Relaxed structures: FeSeO4

Films of FeSeO4 with (100) faces were cut to different thicknesses. Each has the bulk's composition, and bare surfaces. Indices refer to the conventional cell of the ordered crystal (Pmn21). The in-plane lattice was held at the bulk's, and all atoms relaxed.

FeSeO4 (Pmn21), spin-polarized, not the ground state, relaxed in PBEsol:
{"group": "Pmn2_1", "cell": {"a": 5.945, "b": 4.946, "c": 4.742}, "sites": [["Fe", "2a", 0, 0.9388, 0.0012], ["O", "2a", 0, 0.3108, 0.2097], ["O", "2a", 0, 0.6739, 0.6782], ["O", "4b", 0.2189, 0.1703, 0.7014], ["Se", "2a", 0, 0.3547, 0.5591]]}

FeSeO4 (Pmn21), spin-polarized, not the ground state, relaxed in HSE12:
{"group": "Pmn2_1", "cell": {"a": 6.107, "b": 4.974, "c": 4.841}, "sites": [["Fe", "2a", 0, 0.9305, 0.0024], ["O", "2a", 0, 0.308, 0.2295], ["O", "2a", 0, 0.6445, 0.6667], ["O", "4b", 0.2085, 0.1695, 0.6954], ["Se", "2a", 0, 0.3382, 0.5618]]}

The (100) surface of FeSeO4 (Pmn21), 11.9 Å film, spin-polarized, not the ground state, relaxed in HSE06:
24
Lattice="4.9889 0 0 0 4.8526 0 0 0 24.522" pbc="T T F"
O 0.686 3.545 6.477
O 1.39 1.14 7.523
O 3.156 3.16 7.529
Se 1.587 2.75 7.591
Fe 4.606 4.702 7.799
O 0.884 3.331 9.007
O 4.078 0.962 9.414
Se 3.281 0.311 10.722
O 1.744 0.797 10.739
Fe 0.358 2.443 10.749
O 3.459 3.551 10.726
O 4.148 0.979 11.978
O 0.841 3.405 12.544
Fe 4.631 0.016 13.773
O 1.53 1.124 13.796
Se 1.707 2.737 13.8
O 3.245 3.223 13.783
O 0.91 3.388 15.108
O 4.105 0.905 15.515
Fe 0.383 2.276 16.723
Se 3.402 0.324 16.931
O 1.833 0.734 16.992
O 3.599 3.566 16.999
O 4.303 1.119 18.045

The (100) surface of FeSeO4 (Pmn21), 11.9 Å film, spin-polarized, not the ground state, relaxed in PBEsol:
24
Lattice="4.946 0 0 0 4.7414 0 0 0 24.522" pbc="T T F"
O 0.806 3.499 6.596
O 1.442 1.011 7.653
Se 1.733 2.655 7.706
O 3.349 3.146 7.659
Fe 4.727 4.531 8.002
O 0.918 3.3 9.145
O 4.027 0.979 9.444
Se 3.164 0.302 10.77
O 1.574 0.852 10.764
Fe 0.293 2.388 10.799
O 3.42 3.387 10.761
O 4.092 0.987 12.066
O 0.854 3.358 12.456
Fe 4.653 0.017 13.723
O 1.527 1.016 13.761
Se 1.782 2.672 13.752
O 3.372 3.222 13.758
O 0.919 3.35 15.078
O 4.028 0.929 15.377
Fe 0.219 2.161 16.52
Se 3.213 0.284 16.816
O 1.597 0.775 16.863
O 3.504 3.382 16.869
O 4.14 1.129 17.926

The (100) surface of FeSeO4 (Pmn21), 11.9 Å film, spin-polarized, not the ground state, relaxed in r2SCAN:
24
Lattice="4.9447 0 0 0 4.8019 0 0 0 24.522" pbc="T T F"
O 0.76 3.483 6.488
O 1.443 1.068 7.596
Se 1.649 2.693 7.621
O 3.233 3.116 7.566
Fe 4.625 4.611 7.875
O 0.917 3.315 9.035
O 4.035 1.008 9.426
Se 3.23 0.33 10.734
O 1.672 0.808 10.747
O 3.427 3.505 10.724
Fe 0.35 2.443 10.762
O 4.093 1.002 12.015
O 0.851 3.403 12.507
Fe 4.595 0.042 13.76
O 1.517 1.104 13.798
Se 1.714 2.73 13.788
O 3.272 3.209 13.775
O 0.909 3.409 15.096
O 4.028 0.914 15.487
Fe 0.319 2.21 16.647
Se 3.296 0.292 16.901
O 3.501 3.469 16.926
O 1.711 0.715 16.956
O 4.184 1.083 18.034
